Ta2WMo2 (Cm)

The starting structure is that of Mo (Im-3m), with 2/5 of the Mo replaced by Ta and 1/5 of the Mo replaced by W in one ordered arrangement.

Method
Structure relaxed by PBE in the program VASP. Relaxed separately: the machine-learned potential PET-OMat-S.

Computing times, on virtual CPUs of a shared server
Method | k-points | One run
PBE (VASP) | 8×8×13 | 3.9 min on 2 CPUs
PET-OMat-S | n/a | under 1 s on 1 CPU
One run is the wall time to compute the 5-atom cell from scratch, at fixed geometry with those k-points, plus any analysis of its bands, orbitals and charges, which differs between methods.

The density of states is a broadened average over interpolated bands, and can be 20% or more from the value at the Fermi level itself.

Structure
The crystal is monoclinic, Cm (No. 8), with a = 13.168 Å, b = 4.549 Å, c = 2.819 Å, β = 97.6°. Its sites are Mo 2a (0.7998, 0, 0.202), 2a (0.3977, 0, 0.596); Ta 2a (0.9974, 0, 0.989), 2a (0.6022, 0, 0.408); W 2a (0.2028, 0, 0.805).

Properties
Formation energy (eV/atom): PBE gives −0.089, PET-OMat-S gives −0.088
Volume per atom (Å³): PBE gives 16.74, PET-OMat-S gives 16.74
Bulk modulus (GPa): PET-OMat-S gives 234
Density of states at E_F (states/eV per atom): PBE gives 0.54

It has no band gap in PBE, and the states at the Fermi level are mainly Mo d and Ta d.

Stability
At 0 K, PET-OMat-S finds no imaginary vibration in a supercell of 80 atoms.